TaNb5C3Se6 (Cm)

This crystal was built from Nb2CSe2 (P-3m1) by relaxing it anew from a structure of space group C2/m, then replacing 16.7% of the Nb by Ta in an ordered pattern.

How was it computed?
Our DFT code relaxed the cell in r2SCAN+D3(BJ), with our DFT code's soft PAW datasets, plane waves to 500 eV, Gaussian smearing of 0.1 eV. A copy was also relaxed with the hybrid HSE06+D3(BJ) (our DFT code) and rVV10 (our DFT code).

Computing times, on virtual CPUs of a shared AMD EPYC server
Method | k-points | One run
r2SCAN+D3(BJ) (our DFT code) | 6×6×3 | 2.3 min on 1 CPU
r2SCAN+D3(BJ) (VASP) | 6×6×3 | not given
rVV10 (our DFT code) | 6×6×3 | 2 min on 1 CPU
r2SCAN-L (VASP) | 6×6×3 | not given
r2SCAN+D3(BJ)-ATM (our DFT code) | 6×6×3 | 1.7 min on 1 CPU
HSE06+D3(BJ) (our DFT code) | 6×6×3 | 2.3 min on 6 CPUs
One run is the wall time to compute the 15-atom cell from scratch, at fixed geometry with those k-points, plus any analysis of its bands, orbitals and charges, which differs between methods.

The formation energy's elemental references include diamond-cubic C. HSE06+D3(BJ) (our DFT code): In tests on layered crystals, this functional made a layer's own lattice about 1% too small, and put the layers about 3% too close. HSE06+D3(BJ) tends to make a metal's bands too wide and its moments too large, so a GGA is often nearer to measurement. The density of states is a broadened average over interpolated bands, and can be 20% or more from the value at the Fermi level itself.

Where are the atoms?
data_TaNb5C3Se6
_symmetry_space_group_name_H-M 'Cm'
_symmetry_Int_Tables_number 8
_cell_length_a 5.753
_cell_length_b 9.966
_cell_length_c 9.256
_cell_angle_alpha 90
_cell_angle_beta 101.96
_cell_angle_gamma 90
loop_
_atom_site_label
_atom_site_fract_x
_atom_site_fract_y
_atom_site_fract_z
C1 0.1654 0.165 0.001
C2 0.6702 0 0.001
Se1 0.3918 0.1667 0.6754
Se2 0.8919 0 0.6759
Se3 0.4416 0.3337 0.3238
Se4 0.4405 0 0.3237
Ta1 0.0429 0 0.1286
Nb1 0.0424 0.3332 0.1273
Nb2 0.2915 0 0.872
Nb3 0.2903 0.3328 0.872

What does the calculation predict?
Property | Method and value
Formation energy (eV/atom) | r2SCAN+D3(BJ) gives −0.930, HSE06+D3(BJ) gives −0.939, rVV10 gives −0.758
Volume per atom (Å³) | r2SCAN+D3(BJ) gives 17.30, HSE06+D3(BJ) gives 16.13, rVV10 gives 17.93
Density of states within 0.4 eV of E_F (states/eV per atom) | r2SCAN+D3(BJ) gives 0.24, HSE06+D3(BJ) gives 0.19, rVV10 gives 0.27

It has no band gap in r2SCAN+D3(BJ), and the states at the Fermi level are mainly Nb d and Se p. It has none in HSE06+D3(BJ) either.